Relaxed structures: Hg4Se3Te

In Hg4Se3Te, every Hg atom was replaced by Mg or Zn. Each began in the structure of Hg4Se3Te, and the atoms and the lattice relaxed within its symmetry.

Mg4Se3Te (R3m), relaxed in r2SCAN (our DFT code):
{"group": "R3m", "cell": {"a": 4.293, "c": 42.163}, "sites": [["Mg", "3a", 0, 0, 0.0009], ["Mg", "3a", 0, 0, 0.2413], ["Mg", "3a", 0, 0, 0.4945], ["Mg", "3a", 0, 0, 0.7476], ["Se", "3a", 0, 0, 0.0619], ["Se", "3a", 0, 0, 0.5556], ["Se", "3a", 0, 0, 0.8087], ["Te", "3a", 0, 0, 0.3075]]}

Mg4Se3Te (R3m), relaxed in PBEsol (our DFT code):
{"group": "R3m", "cell": {"a": 4.283, "c": 42.058}, "sites": [["Mg", "3a", 0, 0, 0.0009], ["Mg", "3a", 0, 0, 0.2412], ["Mg", "3a", 0, 0, 0.4945], ["Mg", "3a", 0, 0, 0.7476], ["Se", "3a", 0, 0, 0.062], ["Se", "3a", 0, 0, 0.5556], ["Se", "3a", 0, 0, 0.8088], ["Te", "3a", 0, 0, 0.3073]]}

Mg4Se3Te (R3m), relaxed in BEEF-vdW (VASP):
{"group": "R3m", "cell": {"a": 4.339, "c": 42.617}, "sites": [["Mg", "3a", 0, 0, 0.0008], ["Mg", "3a", 0, 0, 0.2414], ["Mg", "3a", 0, 0, 0.4945], ["Mg", "3a", 0, 0, 0.7476], ["Se", "3a", 0, 0, 0.0618], ["Se", "3a", 0, 0, 0.5557], ["Se", "3a", 0, 0, 0.8087], ["Te", "3a", 0, 0, 0.3075]]}

Zn4Se3Te (R3m), relaxed in r2SCAN (our DFT code):
{"group": "R3m", "cell": {"a": 4.089, "c": 40.031}, "sites": [["Se", "3a", 0, 0, 0.1914], ["Se", "3a", 0, 0, 0.444], ["Se", "3a", 0, 0, 0.9387], ["Te", "3a", 0, 0, 0.692], ["Zn", "3a", 0, 0, 0.2528], ["Zn", "3a", 0, 0, 0.5054], ["Zn", "3a", 0, 0, 0.7579], ["Zn", "3a", 0, 0, 0.9998]]}

Zn4Se3Te (R3m), relaxed in BEEF-vdW (VASP):
{"group": "R3m", "cell": {"a": 4.168, "c": 40.813}, "sites": [["Se", "3a", 0, 0, 0.1914], ["Se", "3a", 0, 0, 0.444], ["Se", "3a", 0, 0, 0.9389], ["Te", "3a", 0, 0, 0.692], ["Zn", "3a", 0, 0, 0.2527], ["Zn", "3a", 0, 0, 0.5053], ["Zn", "3a", 0, 0, 0.7578], ["Zn", "3a", 0, 0, 0.9999]]}

Zn4Se3Te (R3m), relaxed in LDA (CP2K):
{"group": "R3m", "cell": {"a": 4.033, "c": 39.479}, "sites": [["Se", "3a", 0, 0, 0.1914], ["Se", "3a", 0, 0, 0.444], ["Se", "3a", 0, 0, 0.9387], ["Te", "3a", 0, 0, 0.6921], ["Zn", "3a", 0, 0, 0.2528], ["Zn", "3a", 0, 0, 0.5055], ["Zn", "3a", 0, 0, 0.758], ["Zn", "3a", 0, 0, 0.9997]]}
